Relaxed structures: Co3NiSi8

One point defect at a time was put into Co3NiSi8: Si vacancy (next to 2 Co and 2 Ni); Co vacancy (site 1 of 2); Si interstitial. The perfect cell has 24 atoms. Its lattice was held, and the atoms relaxed.

Co3NiSi8 (Pmmm), relaxed in PBEsol (GPAW):
{"group": "Pmmm", "cell": {"a": 3.771, "b": 5.348, "c": 7.532}, "sites": [["Co", "1h", 0.5, 0.5, 0.5], ["Co", "2q", 0, 0, 0.2482], ["Ni", "1f", 0.5, 0.5, 0], ["Si", "2m", 0, 0.2486, 0], ["Si", "2n", 0, 0.2496, 0.5], ["Si", "4v", 0.5, 0.247, 0.2536]]}

A neutral Si vacancy (next to 2 Co and 2 Ni) in Co3NiSi8 (Pmmm), 24-atom cell, relaxed in PBEsol (GPAW):
{"group": "Fmm2", "cell": {"a": 7.541, "b": 15.065, "c": 10.695}, "sites": [["Co", "8b", 0.25, 0.25, 0.2446], ["Co", "8c", 0, 0.1168, 0.4985], ["Co", "8c", 0, 0.1275, 0.9994], ["Ni", "8d", 0.241, 0, 0.2586], ["Si", "4a", 0, 0, 0.1229], ["Si", "4a", 0, 0, 0.6335], ["Si", "4a", 0, 0, 0.8799], ["Si", "8c", 0, 0.245, 0.6197], ["Si", "8c", 0, 0.2475, 0.3734], ["Si", "16e", 0.2481, 0.1242, 0.1245], ["Si", "16e", 0.2495, 0.1287, 0.8753]]}

A neutral Co vacancy (site 1 of 2) in Co3NiSi8 (Pmmm), 24-atom cell, relaxed in PBEsol (GPAW):
{"group": "Fmm2", "cell": {"a": 7.541, "b": 10.695, "c": 15.065}, "sites": [["Co", "4a", 0, 0, 0.1237], ["Co", "4a", 0, 0, 0.3832], ["Co", "4a", 0, 0, 0.8699], ["Co", "8b", 0.25, 0.25, 0.2468], ["Ni", "8b", 0.25, 0.25, 0.0017], ["Si", "8c", 0, 0.1225, 0.9972], ["Si", "8c", 0, 0.123, 0.2519], ["Si", "8c", 0, 0.1231, 0.5068], ["Si", "8c", 0, 0.1255, 0.7472], ["Si", "16e", 0.2427, 0.1183, 0.6261], ["Si", "16e", 0.2498, 0.1254, 0.3729]]}

A neutral Si interstitial in Co3NiSi8 (Pmmm), 24-atom cell, relaxed in PBEsol (GPAW):
{"group": "Fmm2", "cell": {"a": 7.541, "b": 10.695, "c": 15.065}, "sites": [["Co", "8c", 0, 0.223, 0.3752], ["Co", "8c", 0, 0.2402, 0.1276], ["Co", "8d", 0.2466, 0, 0.4934], ["Ni", "8d", 0.2314, 0, 0.7477], ["Si", "4a", 0, 0, 0.3915], ["Si", "8c", 0, 0.1161, 0.2448], ["Si", "8c", 0, 0.1252, 0.9994], ["Si", "8c", 0, 0.1355, 0.5135], ["Si", "8c", 0, 0.1378, 0.749], ["Si", "16e", 0.2227, 0.1329, 0.8727], ["Si", "16e", 0.2461, 0.1244, 0.6229]]}
